Relaxed structures: AuInO2

A uniaxial stress strained AuInO2 along [11-20]. Positive strain is tensile. The atoms and the rest of the lattice relaxed, so that the only stress is the imposed one.

AuInO2 (P63/mmc), -2.4% uniaxial strain along [11-20], relaxed in PBEsol (VASP):
{"group": "Cmcm", "cell": {"a": 3.234, "b": 5.782, "c": 12.411}, "sites": [["Au", "4c", 0, 0.3324, 0.25], ["In", "4a", 0, 0, 0], ["O", "8f", 0, 0.3311, 0.0858]]}

AuInO2 (P63/mmc), -1.2% uniaxial strain along [11-20], relaxed in PBEsol (VASP):
{"group": "Cmcm", "cell": {"a": 3.274, "b": 5.761, "c": 12.373}, "sites": [["Au", "4c", 0, 0.3329, 0.25], ["In", "4a", 0, 0, 0], ["O", "8f", 0, 0.3323, 0.0854]]}

AuInO2 (P63/mmc), +1.2% uniaxial strain along [11-20], relaxed in PBEsol (VASP):
{"group": "Cmcm", "cell": {"a": 3.353, "b": 5.718, "c": 12.305}, "sites": [["Au", "4c", 0, 0.3337, 0.75], ["In", "4a", 0, 0, 0], ["O", "8f", 0, 0.3343, 0.5847]]}

AuInO2 (P63/mmc), +2.4% uniaxial strain along [11-20], relaxed in PBEsol (VASP):
{"group": "Cmcm", "cell": {"a": 3.393, "b": 5.696, "c": 12.274}, "sites": [["Au", "4c", 0, 0.3339, 0.75], ["In", "4a", 0, 0, 0], ["O", "8f", 0, 0.3352, 0.5844]]}

AuInO2 (P63/mmc), +2.4% uniaxial strain along [11-20], other dimensions held, relaxed in PBEsol (VASP):
{"group": "Cmcm", "cell": {"a": 3.393, "b": 5.739, "c": 12.338}, "sites": [["Au", "4c", 0, 0.3336, 0.75], ["In", "4a", 0, 0, 0], ["O", "8f", 0, 0.3346, 0.5845]]}
